Relaxed structures from a DFT study of Ti on Y's site in Y2O3 (Ia-3)

They can include metastable forms and reference structures, such as a clean host or a free molecule. Learned potentials proposed many of the starting structures, and made any amorphous part.

A periodic cell (O48TiY31, charge +1), relaxed in r2SCAN:
80
Lattice="0 0 -10.6087 0 10.6087 0 10.6087 0 0" pbc="T T T"
Ti 0.003 0.017 -10.6
Y 7.988 2.255 -10.592
Y 2.646 2.991 -10.569
O 9.255 9.323 -9.757
O 3.843 1.387 -9.57
O 6.823 3.913 -9.574
O 1.487 6.732 -9.579
O 9.77 1.344 -9.331
O 1.279 9.766 -9.264
O 1.039 3.843 -9.223
O 6.356 6.815 -9.248
O 4.196 9.125 -9.24
O 6.733 1.033 -9.122
O 3.922 4.258 -9.113
O 9.236 6.409 -9.127
Y 0.017 7.993 -8.359
Y 5.329 2.66 -8.302
Y 2.988 0.04 -7.965
Y 2.306 5.33 -7.951
Y 7.621 5.319 -7.964
Y 8.352 10.585 -7.994
Y 0.042 2.649 -7.618
Y 5.287 7.961 -7.626
O 1.387 1.042 -6.766
O 9.245 4.252 -6.817
O 3.919 6.359 -6.792
O 6.695 9.569 -6.83
O 4.257 1.499 -6.686
O 6.359 3.821 -6.692
O 1.036 6.825 -6.698
O 9.575 9.118 -6.733
O 9.124 1.372 -6.415
O 1.498 3.924 -6.352
O 6.786 6.688 -6.364
O 3.792 9.245 -6.36
Y 5.304 -0.001 -5.307
Y 2.66 2.307 -5.279
Y 7.959 2.986 -5.323
Y 5.303 5.304 -5.307
Y 10.607 5.306 -5.306
Y 2.646 7.622 -5.294
Y 7.948 8.298 -5.331
Y -0.001 10.607 -5.307
O 6.815 1.363 -4.254
O 3.82 3.92 -4.252
O 9.107 6.681 -4.261
O 1.485 9.237 -4.205
O 1.031 1.488 -3.876
O 9.569 3.781 -3.915
O 4.247 6.787 -3.924
O 6.35 9.108 -3.929
O 3.913 1.036 -3.786
O 6.687 4.247 -3.824
O 1.362 6.358 -3.795
O 9.221 9.567 -3.845
Y 5.317 2.647 -2.989
Y 10.569 7.965 -2.989
Y 2.984 5.288 -2.651
Y 8.298 5.281 -2.663
Y 2.25 0.014 -2.619
Y 7.62 10.567 -2.648
Y 10.585 2.618 -2.258
Y 5.279 7.948 -2.313
O 1.37 4.196 -1.487
O 6.681 6.35 -1.503
O 3.878 9.577 -1.494
O 6.409 1.486 -1.374
O 4.25 3.793 -1.366
O 9.565 6.765 -1.39
O 9.323 0.848 -1.349
O 0.858 9.254 -1.293
O 9.116 3.876 -1.035
O 3.78 6.696 -1.042
O 6.764 9.222 -1.045
O 1.34 1.28 -0.84
Y 5.303 5.306 -0.003
Y 10.606 5.304 -0.002
Y 7.964 7.621 -0.042
Y 2.612 8.355 -0.027
Y 5.303 10.607 -0.003

A periodic cell (O48TiY31, charge -1, atomic moments summing to 1.7 μB), relaxed in r2SCAN:
80
Lattice="0 0 -10.6087 0 10.6087 0 10.6087 0 0" pbc="T T T"
Y 7.996 2.277 -10.602
Y 2.622 2.968 -10.607
O 3.829 1.386 -9.572
O 6.8 3.925 -9.571
O 1.497 6.684 -9.575
O 9.133 9.25 -9.591
O 9.57 1.477 -9.242
O 1.043 3.829 -9.228
O 6.348 6.807 -9.238
O 4.253 9.122 -9.233
O 6.685 1.037 -9.118
O 3.923 4.262 -9.113
O 9.23 6.354 -9.124
O 1.37 9.595 -9.146
Y 0.007 7.998 -8.36
Y 5.31 2.652 -8.31
Y 2.977 0.014 -7.988
Y 8.341 -0.001 -8.001
Y 2.3 5.31 -7.959
Y 7.615 5.308 -7.971
Y 0 2.626 -7.647
Y 5.302 7.97 -7.619
O 1.381 1.041 -6.785
O 9.232 4.259 -6.808
O 3.925 6.352 -6.8
O 6.687 9.571 -6.808
O 4.262 1.503 -6.682
O 6.349 3.812 -6.685
O 1.038 6.811 -6.694
O 9.579 9.116 -6.697
O 6.794 6.682 -6.353
O 3.796 9.235 -6.354
O 9.121 1.379 -6.35
O 1.494 3.924 -6.348
Y 5.302 -0.001 -5.306
Y 10.607 0.001 -5.306
Y 2.648 2.299 -5.297
Y 7.964 2.996 -5.308
Y 5.302 5.302 -5.307
Y 10.606 5.307 -5.308
Y 2.642 7.613 -5.3
Y 7.96 8.309 -5.32
O 6.807 1.371 -4.261
O 3.809 3.926 -4.259
O 9.108 6.685 -4.264
O 1.483 9.232 -4.265
O 1.03 1.494 -3.915
O 9.571 3.799 -3.92
O 4.259 6.795 -3.929
O 6.347 9.105 -3.931
O 3.919 1.038 -3.804
O 6.681 4.258 -3.814
O 1.373 6.346 -3.807
O 9.224 9.567 -3.831
Y 5.306 2.639 -2.995
Y 10.608 7.981 -2.967
Y 8.307 5.295 -2.653
Y 2.265 0 -2.61
Y 2.993 5.304 -2.641
Y 7.631 10.595 -2.624
Y 10.597 2.61 -2.254
Y 5.294 7.957 -2.304
O 9.233 1.018 -1.471
O 1.378 4.253 -1.492
O 6.685 6.349 -1.502
O 3.923 9.574 -1.494
O 6.352 1.486 -1.38
O 4.257 3.799 -1.377
O 9.563 6.778 -1.387
O 1.042 9.122 -1.376
O 1.47 1.357 -1.017
O 9.111 3.925 -1.035
O 3.809 6.685 -1.041
O 6.776 9.222 -1.041
Y 5.304 0 -0.002
Y 0 5.305 -0.004
Y 5.304 5.304 -0.004
Y 7.987 7.641 -0.007
Y 2.611 8.331 -0.012
Ti 10.6 10.596 -0.01

A periodic cell (O48TiY31, charge -3, atomic moments summing to 1.6 μB), relaxed in r2SCAN:
80
Lattice="0 0 -10.6087 0 10.6087 0 10.6087 0 0" pbc="T T T"
Y 2.617 2.95 -10.588
Y 5.342 5.282 -10.604
Y 7.983 7.638 -10.603
Y 5.291 10.585 -10.607
Ti 0.11 0.095 -10.543
O 3.87 1.38 -9.575
O 9.13 9.244 -9.562
O 6.841 3.904 -9.543
O 1.528 6.713 -9.469
O 9.561 1.464 -9.235
O 1.058 3.877 -9.247
O 6.381 6.79 -9.212
O 4.295 9.125 -9.22
O 1.346 9.572 -9.154
O 6.698 1.023 -9.117
O 3.954 4.246 -9.085
O 9.253 6.368 -9.134
Y 5.328 2.639 -8.302
Y 0.009 7.989 -8.33
Y 2.313 5.309 -7.958
Y 7.651 5.306 -7.967
Y 2.962 10.597 -8.034
Y 8.333 10.587 -7.991
Y 0.052 2.598 -7.686
Y 5.304 7.961 -7.621
O 1.392 1.002 -6.766
O 9.24 4.215 -6.841
O 3.943 6.343 -6.785
O 6.694 9.557 -6.79
O 4.27 1.483 -6.692
O 6.359 3.806 -6.677
O 1.035 6.8 -6.697
O 9.57 9.102 -6.675
O 9.133 1.362 -6.36
O 1.501 3.892 -6.382
O 3.807 9.226 -6.354
O 6.819 6.671 -6.333
Y 2.655 2.301 -5.3
Y 7.974 2.973 -5.319
Y 5.291 5.292 -5.276
Y 10.606 5.284 -5.344
Y 2.648 7.589 -5.302
Y 7.989 8.293 -5.271
Y -0.001 10.576 -5.282
Y 5.301 10.594 -5.302
O 6.801 1.372 -4.263
O 3.824 3.909 -4.29
O 9.137 6.653 -4.269
O 1.496 9.201 -4.261
O 1.405 6.238 -3.972
O 1.034 1.484 -3.937
O 9.565 3.777 -3.946
O 4.277 6.803 -3.9
O 6.354 9.111 -3.918
O 3.925 1.036 -3.812
O 6.687 4.243 -3.813
O 9.223 9.584 -3.817
Y 5.274 2.671 -2.985
Y 0.141 7.867 -2.881
Y 8.309 5.291 -2.656
Y 2.264 0.005 -2.63
Y 7.658 10.606 -2.624
Y 2.903 5.46 -2.511
Y 0.003 2.606 -2.276
Y 5.306 7.954 -2.276
O 1.396 4.159 -1.507
O 6.695 6.325 -1.505
O 3.903 9.583 -1.5
O 9.252 1.03 -1.45
O 6.358 1.499 -1.379
O 4.266 3.816 -1.352
O 9.459 6.809 -1.402
O 0.858 9.36 -1.343
O 1.527 1.392 -1.081
O 9.133 3.93 -1.063
O 6.792 9.232 -1.042
O 3.976 6.717 -0.919
Y 2.496 8.255 -0.154
Y 0.123 5.425 -0.115
Y 8.012 2.28 0

A periodic cell (O48TiY31, charge -2, atomic moments summing to 0.2 μB), relaxed in r2SCAN:
80
Lattice="0 0 -10.6087 0 10.6087 0 10.6087 0 0" pbc="T T T"
Y 5.303 0.01 -10.594
Y 2.623 2.963 -10.603
Y 7.99 7.639 -10.603
Y 8.053 2.324 -10.507
Y 10.523 5.241 -10.523
O 9.207 9.272 -9.654
O 3.81 1.362 -9.575
O 6.681 3.905 -9.628
O 1.49 6.707 -9.566
O 9.713 1.304 -9.297
O 6.358 6.792 -9.251
O 1.318 9.721 -9.333
O 1.098 3.812 -9.226
O 4.227 9.093 -9.226
O 6.707 1.033 -9.1
O 3.904 4.258 -9.117
O 9.229 6.444 -9.084
Y 5.275 2.636 -8.317
Y 0.091 8.052 -8.294
Y 7.668 5.221 -8.031
Y 2.288 5.303 -7.956
Y 8.344 10.575 -7.998
Y 2.911 10.539 -7.915
Y 10.534 2.696 -7.684
Y 5.323 7.944 -7.614
O 1.372 1.121 -6.824
O 3.909 6.354 -6.817
O 6.7 9.564 -6.813
O 4.246 1.473 -6.681
O 6.338 3.783 -6.7
O 9.209 4.292 -6.691
O 0.981 6.705 -6.689
O 9.509 9.094 -6.709
O 9.105 1.369 -6.398
O 6.799 6.664 -6.354
O 1.478 3.926 -6.344
O 3.92 9.223 -6.3
Y 2.577 7.673 -5.39
Y 0.071 10.548 -5.398
Y 5.329 0.009 -5.306
Y 2.634 2.313 -5.322
Y 7.961 2.984 -5.307
Y 5.293 5.312 -5.327
Y 10.606 5.285 -5.276
Y 7.954 8.289 -5.313
O 3.8 3.93 -4.268
O 6.822 1.376 -4.225
O 9.104 6.684 -4.233
O 1.498 9.227 -4.184
O 1.044 1.482 -3.934
O 9.551 3.776 -3.904
O 4.255 6.805 -3.946
O 6.369 9.125 -3.909
O 3.929 1.051 -3.797
O 6.666 4.262 -3.825
O 1.362 6.375 -3.799
O 9.239 9.57 -3.836
Y 5.31 2.65 -2.98
Y 10.588 7.976 -2.959
Y 2.966 5.314 -2.668
Y 8.288 5.292 -2.653
Y 2.268 0.02 -2.622
Y 7.652 10.607 -2.61
Y 10.594 2.606 -2.286
Y 5.287 7.96 -2.322
O 1.351 4.23 -1.493
O 6.665 6.355 -1.505
O 3.913 9.582 -1.492
O 9.299 0.953 -1.388
O 6.37 1.498 -1.36
O 4.231 3.81 -1.388
O 9.549 6.762 -1.363
O 0.965 9.186 -1.354
O 9.092 3.89 -1.103
O 3.777 6.701 -1.07
O 1.42 1.336 -0.996
O 6.782 9.23 -1.032
Y 5.269 5.314 -0.001
Y 2.603 8.339 -0.034
Ti 10.6 10.593 -0.006

A periodic cell (O48TiY31, charge -2, atomic moments summing to 2 μB), relaxed in r2SCAN:
80
Lattice="0 0 -10.6087 0 10.6087 0 10.6087 0 0" pbc="T T T"
Y 7.988 2.271 -10.587
Y 0.015 5.308 -10.599
Y 5.305 5.332 -10.599
O 6.813 3.932 -9.559
O 1.507 6.713 -9.575
O 9.204 9.288 -9.636
O 3.788 1.379 -9.486
O 9.614 1.422 -9.271
O 1.309 9.727 -9.308
O 1.037 3.813 -9.248
O 6.382 6.827 -9.232
O 4.212 9.113 -9.239
O 6.677 1.046 -9.127
O 3.93 4.252 -9.133
O 9.25 6.369 -9.111
Y 5.289 2.638 -8.296
Y 0.096 8.057 -8.286
Y 2.292 5.282 -7.973
Y 7.629 5.314 -7.959
Y 8.322 10.595 -8.001
Y 2.926 10.541 -7.913
Y 0.008 2.628 -7.646
Y 5.302 7.966 -7.624
O 1.385 1.105 -6.796
O 9.222 4.237 -6.798
O 3.909 6.342 -6.824
O 6.706 9.555 -6.83
O 4.267 1.483 -6.682
O 6.343 3.805 -6.678
O 0.981 6.688 -6.702
O 9.513 9.097 -6.712
O 9.12 1.358 -6.375
O 1.492 3.911 -6.352
O 6.785 6.672 -6.345
O 3.918 9.215 -6.315
Y 2.579 7.673 -5.387
Y 0.085 10.533 -5.364
Y 5.334 0.002 -5.321
Y 2.656 2.295 -5.306
Y 7.944 2.971 -5.295
Y 0 5.275 -5.294
Y 5.283 5.299 -5.296
Y 7.96 8.293 -5.315
O 3.793 3.916 -4.253
O 9.107 6.671 -4.251
O 6.812 1.367 -4.234
O 1.525 9.236 -4.169
O 3.923 0.991 -3.901
O 1.046 1.498 -3.905
O 9.539 3.781 -3.907
O 4.255 6.804 -3.945
O 6.378 9.108 -3.924
O 6.663 4.259 -3.802
O 1.361 6.363 -3.816
O 9.248 9.557 -3.843
Y 0.009 7.996 -2.969
Y 5.226 2.585 -2.937
Y 2.997 5.328 -2.663
Y 2.318 0.098 -2.558
Y 8.289 5.291 -2.647
Y 7.652 10.592 -2.631
Y 10.58 2.608 -2.268
Y 5.298 7.957 -2.319
O 1.384 4.234 -1.517
O 6.699 6.369 -1.485
O 3.902 9.51 -1.516
O 9.262 0.963 -1.414
O 6.429 1.503 -1.382
O 4.309 3.922 -1.385
O 9.578 6.788 -1.378
O 0.961 9.213 -1.338
O 9.12 3.915 -1.025
O 3.799 6.705 -1.042
O 6.773 9.243 -1.041
O 1.291 1.332 -0.907
Y 5.212 0.076 -0.063
Y 2.696 2.917 -0.068
Ti -0.001 -0.001 -0.011
Y 7.998 7.657 0.001
Y 2.612 8.348 -0.034

A periodic cell (O48TiY31, atomic moments summing to 0.9 μB), relaxed in r2SCAN:
80
Lattice="0 0 -10.6087 0 10.6087 0 10.6087 0 0" pbc="T T T"
Y 7.992 2.265 -10.595
Y 2.627 2.972 -10.59
O 9.215 9.296 -9.667
O 3.83 1.382 -9.572
O 6.811 3.92 -9.568
O 1.492 6.704 -9.576
O 9.654 1.401 -9.292
O 1.038 3.831 -9.229
O 6.357 6.814 -9.244
O 4.225 9.123 -9.237
O 1.317 9.657 -9.213
O 6.703 1.035 -9.118
O 3.922 4.256 -9.116
O 9.233 6.385 -9.125
Y 5.316 2.654 -8.305
Y 0.016 7.994 -8.346
Y 2.971 0.02 -7.983
Y 2.305 5.316 -7.956
Y 7.619 5.314 -7.966
Y 8.343 10.594 -7.996
Y 0.019 2.628 -7.638
Y 5.295 7.964 -7.622
O 1.381 1.039 -6.78
O 9.239 4.251 -6.816
O 3.923 6.355 -6.796
O 6.688 9.566 -6.816
O 4.255 1.495 -6.688
O 6.354 3.816 -6.687
O 1.041 6.813 -6.692
O 9.573 9.117 -6.709
O 9.121 1.374 -6.385
O 1.494 3.923 -6.354
O 6.792 6.684 -6.357
O 3.794 9.241 -6.36
Y 5.303 -0.001 -5.307
Y 10.608 0 -5.306
Y 2.653 2.305 -5.294
Y 7.962 2.989 -5.316
Y 5.303 5.304 -5.308
Y 10.607 5.304 -5.307
Y 2.644 7.619 -5.298
Y 7.954 8.303 -5.321
O 6.812 1.367 -4.254
O 3.815 3.924 -4.257
O 9.111 6.685 -4.259
O 1.485 9.234 -4.229
O 1.034 1.492 -3.905
O 9.565 3.795 -3.922
O 4.253 6.792 -3.927
O 6.352 9.112 -3.926
O 3.919 1.042 -3.798
O 6.683 4.254 -3.818
O 1.366 6.357 -3.798
O 9.225 9.569 -3.834
Y 5.312 2.645 -2.992
Y 10.588 7.98 -2.976
Y 8.302 5.291 -2.657
Y 2.263 0.014 -2.617
Y 2.987 5.294 -2.648
Y 7.635 10.588 -2.631
Y 10.59 2.614 -2.267
Y 5.29 7.954 -2.309
O 1.373 4.223 -1.488
O 6.685 6.353 -1.498
O 3.903 9.574 -1.495
O 9.289 0.95 -1.401
O 6.381 1.486 -1.377
O 4.249 3.794 -1.37
O 9.568 6.777 -1.385
O 0.952 9.207 -1.321
O 9.115 3.904 -1.037
O 3.795 6.687 -1.046
O 6.777 9.226 -1.042
O 1.393 1.313 -0.948
Y 5.304 -0.001 -0.002
Ti 10.607 -0.001 -0.002
Y 5.304 5.304 -0.003
Y 10.607 5.304 -0.002
Y 7.979 7.635 -0.024
Y 2.614 8.343 -0.019

A periodic cell (O48TiY31, charge +1), relaxed in r2SCAN:
80
Lattice="0 0 -10.6087 0 10.6087 0 10.6087 0 0" pbc="T T T"
Y 0.031 0.045 -10.592
Y 5.298 0.008 -10.59
Y 2.624 2.989 -10.597
Y 7.965 7.628 -10.604
Y 2.675 8.34 -10.575
O 6.785 3.929 -9.559
O 9.181 9.246 -9.562
O 1.497 6.726 -9.549
O 3.643 1.251 -9.376
O 9.558 1.503 -9.23
O 1.034 3.832 -9.239
O 6.321 6.828 -9.237
O 6.667 1.052 -9.114
O 3.917 4.222 -9.113
O 9.229 6.373 -9.099
O 4.209 9.24 -9.149
O 1.542 9.702 -8.976
Y 5.288 2.636 -8.282
Y 0.022 7.969 -8.285
Y 8.307 0.001 -7.959
Y 2.307 5.304 -7.959
Y 7.61 5.304 -7.959
Ti 3.006 10.607 -7.96
Y 0.024 2.639 -7.633
Y 5.288 7.973 -7.636
O 1.543 0.909 -6.943
O 4.211 1.369 -6.769
O 9.23 4.235 -6.817
O 3.917 6.387 -6.805
O 6.666 9.557 -6.804
O 6.321 3.781 -6.68
O 1.034 6.777 -6.679
O 9.557 9.106 -6.687
O 3.64 9.357 -6.543
O 9.181 1.362 -6.355
O 1.497 3.884 -6.368
O 6.785 6.68 -6.359
Y 2.675 2.269 -5.343
Y 7.965 2.981 -5.314
Y 5.3 5.311 -5.306
Y 10.604 5.286 -5.306
Y 2.623 7.618 -5.321
Y 7.953 8.289 -5.306
Y 0.031 10.564 -5.326
Y 5.3 10.603 -5.328
O 6.781 1.361 -4.29
O 3.806 3.911 -4.279
O 9.123 6.68 -4.26
O 1.509 9.22 -4.239
O 1.055 1.485 -3.983
O 9.557 3.803 -3.933
O 4.246 6.815 -3.939
O 6.336 9.116 -3.933
O 3.931 1.028 -3.844
O 6.679 4.253 -3.822
O 1.38 6.348 -3.827
O 9.245 9.569 -3.826
Y 5.298 2.652 -3.006
Y 0.002 7.954 -2.981
Y 2.318 0 -2.655
Y 7.612 0 -2.654
Y 2.993 5.304 -2.655
Y 8.292 5.305 -2.655
Y 0.003 2.655 -2.328
Y 5.298 7.958 -2.302
O 9.245 1.04 -1.484
O 1.381 4.261 -1.481
O 6.679 6.356 -1.487
O 3.93 9.581 -1.466
O 6.335 1.494 -1.376
O 4.246 3.795 -1.37
O 9.557 6.806 -1.376
O 1.055 9.124 -1.327
O 1.509 1.389 -1.07
O 9.123 3.929 -1.05
O 3.806 6.698 -1.03
O 6.782 9.248 -1.018
Y 7.954 2.319 -0.003
Y 5.3 5.298 -0.003
Y 10.604 5.323 -0.002

A periodic cell (O48TiY31, charge -1), relaxed in r2SCAN:
80
Lattice="0 0 -10.6087 0 10.6087 0 10.6087 0 0" pbc="T T T"
Y 0.075 0.091 -10.581
Y 5.287 5.289 -10.598
Y 7.957 7.621 -10.586
Y 2.721 8.331 -10.592
Y 5.333 10.552 -10.587
Y 2.567 2.946 -10.516
O 3.829 1.303 -9.601
O 6.779 3.907 -9.571
O 1.505 6.759 -9.562
O 9.198 9.251 -9.569
O 4.388 9.003 -9.327
O 9.515 1.524 -9.249
O 0.967 3.946 -9.232
O 6.374 6.755 -9.221
O 6.693 1.031 -9.123
O 3.899 4.226 -9.107
O 9.251 6.39 -9.083
O 1.54 9.73 -9.035
Y 5.29 2.61 -8.326
Y 0.049 7.994 -8.295
Ti 2.633 0.499 -8.216
Y 8.323 0.002 -7.969
Y 2.292 5.316 -7.956
Y 7.617 5.291 -7.963
Y 0.075 2.603 -7.68
Y 5.265 7.978 -7.6
O 4.069 1.398 -6.862
O 1.402 0.946 -6.791
O 9.235 4.247 -6.812
O 3.919 6.288 -6.798
O 6.719 9.564 -6.829
O 6.326 3.745 -6.691
O 1.033 6.788 -6.68
O 9.576 9.104 -6.685
O 9.148 1.361 -6.359
O 1.496 3.901 -6.357
O 6.804 6.651 -6.34
O 3.985 9.041 -6.116
Y 5.272 10.578 -5.385
Y 2.652 2.276 -5.329
Y 7.976 2.976 -5.323
Y 5.302 5.277 -5.312
Y 10.602 5.287 -5.319
Y 2.673 7.576 -5.28
Y 7.95 8.289 -5.315
Y 0.004 10.574 -5.298
O 6.806 1.371 -4.282
O 3.808 3.887 -4.274
O 9.122 6.681 -4.262
O 1.486 9.2 -4.24
O 1.036 1.489 -3.962
O 3.932 1.036 -3.867
O 9.561 3.809 -3.935
O 4.277 6.724 -3.896
O 6.364 9.114 -3.937
O 6.687 4.243 -3.815
O 1.367 6.308 -3.777
O 9.239 9.554 -3.815
Y 5.302 2.626 -2.999
Y 0.01 7.955 -2.977
Y 8.291 5.308 -2.658
Y 2.327 10.597 -2.677
Y 7.617 10.606 -2.67
Y 3.006 5.259 -2.628
Y 0.004 2.665 -2.328
Y 5.317 7.941 -2.327
O 9.253 1.059 -1.501
O 1.367 4.258 -1.466
O 6.679 6.336 -1.484
O 3.952 9.567 -1.532
O 6.359 1.472 -1.395
O 4.261 3.777 -1.364
O 9.538 6.826 -1.379
O 1.061 9.136 -1.342
O 1.513 1.396 -1.138
O 6.832 9.215 -1.059
O 9.113 3.948 -1.049
O 3.806 6.676 -1.04
Y 7.945 2.312 -0.023
Y 10.607 5.358 -0.016

A periodic cell (O48TiY31, charge -1, atomic moments summing to 1.5 μB), relaxed in r2SCAN:
80
Lattice="0 0 -10.6087 0 10.6087 0 10.6087 0 0" pbc="T T T"
Y 0.075 0.05 -10.567
Y 2.611 2.968 -10.562
Y 5.294 5.298 -10.605
Y 7.958 7.616 -10.593
Y 2.689 8.338 -10.573
Y 5.324 10.566 -10.586
O 3.831 1.326 -9.62
O 6.791 3.918 -9.576
O 1.505 6.713 -9.569
O 9.156 9.242 -9.571
O 4.328 9.078 -9.279
O 9.544 1.512 -9.237
O 0.996 3.884 -9.236
O 6.356 6.776 -9.229
O 6.699 1.036 -9.12
O 3.911 4.24 -9.114
O 9.243 6.368 -9.105
O 1.445 9.624 -9.082
Y 5.294 2.621 -8.317
Y 0.045 7.99 -8.304
Ti 2.747 0.409 -8.157
Y 2.296 5.306 -7.959
Y 7.613 5.303 -7.965
Y 8.319 10.604 -7.965
Y 0.057 2.611 -7.645
Y 5.257 7.996 -7.608
O 1.409 0.937 -6.795
O 4.181 1.448 -6.781
O 9.241 4.241 -6.82
O 3.919 6.306 -6.803
O 6.709 9.565 -6.818
O 6.342 3.774 -6.694
O 1.038 6.785 -6.685
O 9.574 9.103 -6.684
O 9.148 1.364 -6.354
O 1.498 3.898 -6.354
O 6.795 6.664 -6.345
O 3.913 9.114 -6.196
Y 5.269 10.585 -5.371
Y 2.667 2.272 -5.331
Y 7.971 2.98 -5.321
Y -0.001 5.291 -5.319
Y 5.301 5.285 -5.317
Y 2.668 7.597 -5.3
Y 7.951 8.291 -5.316
Y 0.01 10.574 -5.302
O 6.806 1.374 -4.279
O 3.809 3.899 -4.271
O 9.12 6.674 -4.267
O 1.486 9.204 -4.243
O 1.042 1.484 -3.953
O 9.565 3.806 -3.936
O 4.271 6.75 -3.913
O 6.358 9.108 -3.936
O 3.931 1.034 -3.841
O 6.686 4.248 -3.819
O 1.37 6.315 -3.793
O 9.235 9.551 -3.814
Y 5.305 2.629 -3.004
Y 0.01 7.952 -2.984
Y 8.297 5.3 -2.659
Y 2.32 10.595 -2.666
Y 7.615 10.606 -2.667
Y 3.005 5.281 -2.638
Y 0.001 2.649 -2.323
Y 5.308 7.947 -2.32
O 9.246 1.046 -1.497
O 1.375 4.254 -1.48
O 6.682 6.335 -1.493
O 3.944 9.566 -1.516
O 6.358 1.481 -1.391
O 4.256 3.784 -1.371
O 9.548 6.808 -1.382
O 1.052 9.126 -1.362
O 1.509 1.389 -1.103
O 6.82 9.215 -1.059
O 9.117 3.935 -1.05
O 3.809 6.681 -1.038
Y 7.955 2.304 -0.015
Y 0.001 5.334 -0.009

A periodic cell (O48TiY31, charge -3, atomic moments summing to 1.4 μB), relaxed in r2SCAN:
80
Lattice="0 0 -10.6087 0 10.6087 0 10.6087 0 0" pbc="T T T"
Y 7.942 2.333 -10.602
Y 10.578 5.311 -10.603
Y 7.987 7.629 -10.594
Y 5.291 0.029 -10.547
Y 5.193 5.438 -10.51
Y 2.74 8.288 -10.465
O 3.993 1.563 -9.836
O 6.776 3.967 -9.572
O 1.384 6.72 -9.635
O 9.152 9.249 -9.566
O 1.033 3.832 -9.251
O 9.575 1.514 -9.247
O 6.427 6.869 -9.208
O 1.405 9.729 -9.154
O 6.73 1.054 -9.105
O 3.895 4.229 -9.093
O 9.229 6.334 -9.115
O 4.188 9.337 -9.078
Y 5.261 2.616 -8.326
Y 0.121 8.045 -8.227
Y 7.62 5.314 -7.958
Y 2.332 5.39 -8.038
Y 8.308 10.598 -7.953
Y 5.167 7.92 -7.663
Ti 2.635 10.064 -7.674
Y 0.069 2.616 -7.626
O 1.494 0.977 -6.87
O 9.243 4.208 -6.825
O 6.676 9.565 -6.824
O 6.374 3.827 -6.69
O 3.878 6.301 -6.705
O 0.916 6.631 -6.709
O 9.474 9.07 -6.687
O 4.375 1.583 -6.606
O 9.182 1.345 -6.36
O 1.513 3.87 -6.351
O 6.758 6.678 -6.349
O 3.856 9.277 -6.257
Y 2.519 7.673 -5.451
Y 5.331 0.035 -5.356
Y 0.137 10.47 -5.409
Y 2.703 2.269 -5.345
Y 7.957 2.967 -5.342
Y 0 5.234 -5.309
Y 5.283 5.306 -5.302
Y 7.92 8.284 -5.314
O 6.827 1.387 -4.254
O 3.805 3.912 -4.258
O 9.088 6.646 -4.266
O 1.517 9.197 -4.136
O 1.066 1.452 -3.962
O 9.528 3.769 -3.931
O 1.347 6.343 -3.857
O 4.276 6.817 -3.942
O 6.359 9.135 -3.926
O 3.954 1.029 -3.771
O 6.679 4.247 -3.811
O 9.25 9.531 -3.823
Y 5.299 2.665 -2.969
Y 0.003 7.944 -2.976
Y 2.992 5.346 -2.699
Y 7.631 10.603 -2.661
Y 8.266 5.3 -2.649
Y 2.329 10.59 -2.613
Y 0.01 2.636 -2.348
Y 5.294 7.974 -2.327
O 9.237 1.054 -1.508
O 1.349 4.282 -1.55
O 6.663 6.371 -1.477
O 6.386 1.507 -1.391
O 4.258 3.901 -1.399
O 9.542 6.783 -1.391
O 3.947 9.563 -1.433
O 1.038 9.1 -1.339
O 1.483 1.402 -1.077
O 9.101 3.917 -1.068
O 3.768 6.733 -1.134
O 6.828 9.241 -1.049
Y 0.014 0.015 -0.022
Y 2.669 3.023 -0.034

A periodic cell (O48TiY31, charge -3, atomic moments summing to 2.8 μB), relaxed in r2SCAN:
80
Lattice="0 0 -10.6087 0 10.6087 0 10.6087 0 0" pbc="T T T"
Y 0.04 0.011 -10.604
Y 5.294 0.023 -10.566
Y 7.971 7.627 -10.595
Y 5.199 5.416 -10.514
Y 2.742 8.313 -10.457
O 3.932 1.504 -9.784
O 6.766 3.946 -9.564
O 1.393 6.721 -9.627
O 9.139 9.251 -9.577
O 9.565 1.527 -9.253
O 1.03 3.846 -9.258
O 6.425 6.835 -9.214
O 6.721 1.058 -9.116
O 3.893 4.211 -9.092
O 9.23 6.343 -9.105
O 4.288 9.287 -9.135
O 1.389 9.657 -9.143
Y 5.24 2.585 -8.325
Y 0.072 8.024 -8.275
Y 8.306 0.002 -7.962
Y 7.604 5.304 -7.961
Y 2.336 5.387 -8.028
Y 5.193 7.926 -7.651
Ti 2.786 10.25 -7.653
Y 0.034 2.661 -7.635
O 1.382 1.099 -6.881
O 9.217 4.251 -6.799
O 6.704 9.57 -6.823
O 4.242 1.419 -6.71
O 6.336 3.781 -6.679
O 3.89 6.278 -6.706
O 0.97 6.714 -6.7
O 9.516 9.098 -6.698
O 9.139 1.366 -6.361
O 1.506 3.923 -6.35
O 6.777 6.661 -6.342
O 3.955 9.138 -6.167
Y 5.322 0 -5.353
Y 2.67 2.267 -5.37
Y 2.595 7.634 -5.364
Y 0.125 10.527 -5.41
Y 7.959 2.976 -5.323
Y 0.004 5.278 -5.317
Y 5.287 5.298 -5.302
Y 7.938 8.295 -5.328
O 6.814 1.387 -4.258
O 3.808 3.902 -4.267
O 9.095 6.668 -4.261
O 1.508 9.2 -4.166
O 1.062 1.466 -3.96
O 9.546 3.796 -3.932
O 4.268 6.794 -3.927
O 6.376 9.119 -3.925
O 3.946 1.036 -3.798
O 6.68 4.252 -3.805
O 1.35 6.341 -3.826
O 9.251 9.552 -3.835
Y 5.295 2.657 -2.98
Y 0.003 7.964 -2.977
Y 7.633 0.001 -2.666
Y 2.993 5.327 -2.677
Y 8.271 5.308 -2.648
Y 2.325 10.588 -2.628
Y 0.003 2.638 -2.342
Y 5.294 7.97 -2.323
O 9.239 1.054 -1.507
O 1.349 4.275 -1.537
O 6.662 6.366 -1.48
O 3.946 9.568 -1.461
O 6.379 1.509 -1.398
O 4.249 3.872 -1.391
O 9.538 6.796 -1.389
O 1.036 9.116 -1.355
O 1.486 1.399 -1.08
O 9.102 3.928 -1.063
O 3.776 6.722 -1.12
O 6.827 9.236 -1.058
Y 7.941 2.332 -0.004
Y 2.66 3.006 -0.018
Y 10.589 5.321 -0.004
